Computed properties of Y6InAlN8 (P-42m)

This crystal was modelled from Sc6InAlN8 (P-42m; itself made from Ga3AlN4 by substitution) by replacing Sc by Y.

We optimised the atoms and lattice with plane-wave PBEsol in VASP, keeping the symmetry. We then ran the hybrid HSE06 (VASP) on the result. For comparison we relaxed it with the machine-learned potential PET-OMAD-S.

Computing times, on virtual CPUs of a shared server
Method | k-points | One run
PBEsol (VASP) | 5×5×3 | 4.8 min on 1 CPU
r2SCAN (VASP) | 5×5×3 | 4.2 min on 2 CPUs
HSE06 (VASP) | 3×3×2 | 5.9 min on 8 CPUs
PET-OMAD-S | n/a | under 1 s on 1 CPU
One run is the wall time to compute the 16-atom cell from scratch, at fixed geometry with those k-points, plus any analysis of its bands, orbitals and charges, which differs between methods.

data_Y6InAlN8
_symmetry_space_group_name_H-M 'P-42m'
_symmetry_Int_Tables_number 111
_cell_length_a 5.106
_cell_length_b 5.106
_cell_length_c 10.108
_cell_angle_alpha 90
_cell_angle_beta 90
_cell_angle_gamma 90
loop_
_atom_site_label
_atom_site_fract_x
_atom_site_fract_y
_atom_site_fract_z
N1 0.2483 0.2483 0.3714
N2 0.227 0.773 0.1086
Al1 0 0 0
Y1 0 0.5 0.2404
Y2 0.5 0.5 0
Y3 0.5 0.5 0.5
In1 0 0 0.5

Y has 4 N at 2.23 to 2.26 Å; Al has 4 N at 1.97 Å; In has 4 N at 2.21 Å.

Property | Method and value
Band gap (eV) | PBEsol gives 0.63, HSE06 gives 1.75
Formation energy (eV/atom) | PBEsol gives −1.287, PET-OMAD-S gives −1.289
Volume per atom (Å³) | PBEsol gives 16.47, PET-OMAD-S gives 16.50
Bulk modulus (GPa) | PET-OMAD-S gives 122
Harmonic-mean electron mass (m_e) | PBEsol gives 0.277
Harmonic-mean hole mass (m_e) | PBEsol gives 1.55

In PBEsol the gap is direct; the valence edge is mainly N p.

At 0 K, PET-OMAD-S finds no imaginary vibration in a supercell of 64 atoms.